Relaxed structures: SnSi2Ge3

The amount of P in SnSi2Ge3 was varied, by putting it in place of one Ge atom (next to 3 Si and 1 Sn) in cells of 24 and 12 atoms. In each cell the atoms and the lattice relaxed.

P substituting for Ge (next to 3 Si and 1 Sn) in SnSi2Ge3 (P3m1), 8.33% P, relaxed in PBE (VASP):
{"group": "P3m1", "cell": {"a": 8.211, "c": 10.007}, "sites": [["Ge", "1b", "1/3", "2/3", 0.8922], ["Ge", "1c", "2/3", "1/3", 0.5867], ["Ge", "3d", 0.165, 0.33, 0.5821], ["Ge", "3d", 0.3343, 0.1672, 0.9012], ["Ge", "3d", 0.5004, 0.0007, 0.2674], ["P", "1a", 0, 0, 0.2696], ["Si", "1b", "1/3", "2/3", 0.6505], ["Si", "1c", "2/3", "1/3", 0.3431], ["Si", "3d", 0.1645, 0.3289, 0.3394], ["Si", "3d", 0.3317, 0.1658, 0.6601], ["Sn", "1a", 0, 0, 0.0047], ["Sn", "3d", 0.0031, 0.5015, 0.0008]]}

P substituting for Ge (next to 3 Si and 1 Sn) in SnSi2Ge3 (P3m1), 16.7% P, relaxed in PBE (VASP):
12
Lattice="4.1216 0 0 -2.0608 3.5694 0 0 0 19.6585" pbc="T T T"
Sn 0 0 0.144
P 0 0 2.701
Si 0 2.38 3.179
Ge 0 2.38 5.608
Si 2.061 1.19 6.342
Ge 2.061 1.19 8.758
Sn 0 0 9.781
Ge 0 0 12.463
Si 0 2.38 13.211
Ge 0 2.38 15.646
Si 2.061 1.19 16.395
Ge 2.061 1.19 18.809
